Crystal record: SrPbS2 (P4/mmm)

This crystal was derived from SrGeS2 (Pm) by replacing Ge by Pb.

Structure relaxed by PBEsol in the program Quantum ESPRESSO. Also run on that structure: the hybrid HSE06 (VASP).

Computing times, on virtual CPUs of a shared Intel Xeon server
Method | k-points | One run
PBEsol (Quantum ESPRESSO) | 8×7×5 | 6.9 min on 1 CPU
r2SCAN (VASP) | 8×7×5 | not given
MS1 (VASP) | 8×7×5 | not given
ωB97X (VASP) | 4×4×3 | not given
HSE06 (VASP) | 4×4×3 | not given
One run is the wall time to compute the 4-atom cell from scratch, at fixed geometry with those k-points, plus any analysis of its bands, orbitals and charges, which differs between methods.

The cell's proportions changed by 35% as it relaxed. Spin-orbit coupling is left out of the gap, though the crystal holds Pb. The formation energy's elemental references include the S8 molecule. A mobility here is the drift mobility that phonons alone allow, with no impurities, defects or alloy disorder; a Hall mobility can be 0.6 to 2 times that. It is from the Boltzmann equation at the PBEsol geometry, with bands fitted to a separate HSE06 run and spin–orbit coupling added. The phonons and couplings are PBEsol's, as the program for them takes no meta-GGA. The phonons are adjusted to match the speeds of sound and zone-centre vibrations of PBEsol (Quantum ESPRESSO), and PBEsol's permittivity is lowered by a rule tuned to measured ones. In tests with r2SCAN the mobility was 0.7 to 1.2 times the highest measured one for the purest crystals (Si, Ge, GaAs and InP). Across 33 crystals this ratio was typically 1.3, as it was with PBEsol, and between 0.8 and 5 in four cases out of five. A change of under about 10% can be numerical.

Method | Band gap (eV) | Formation energy (eV/atom) | Volume per atom (Å³) | Electron mobility at 300 K (mean over directions), in cm²/(V s)
PBEsol | 0.75 | −1.403 | 26.06 | 381
HSE06 | 1.28 | n/a | n/a | n/a

In PBEsol the gap is direct; the valence edge is mainly S p and Pb s; the conduction edge is mainly Pb p and S s. ωB97X typically makes a semiconductor's gap 4.2 eV too wide. The hybrid ωB97X in the program VASP disagrees on the band gap, giving 5.30 eV.

At 0 K, PBEsol finds no imaginary vibration at the zone centre, though the machine-learned potential PET-OMat-S finds a vibration that is very soft or unstable.

data_SrPbS2
_symmetry_space_group_name_H-M 'P4/mmm'
_symmetry_Int_Tables_number 123
_cell_length_a 4.195
_cell_length_b 4.195
_cell_length_c 5.923
_cell_angle_alpha 90
_cell_angle_beta 90
_cell_angle_gamma 90
loop_
_atom_site_label
_atom_site_fract_x
_atom_site_fract_y
_atom_site_fract_z
S1 0 0 0.5
S2 0.5 0.5 0
Pb1 0.5 0.5 0.5
Sr1 0 0 0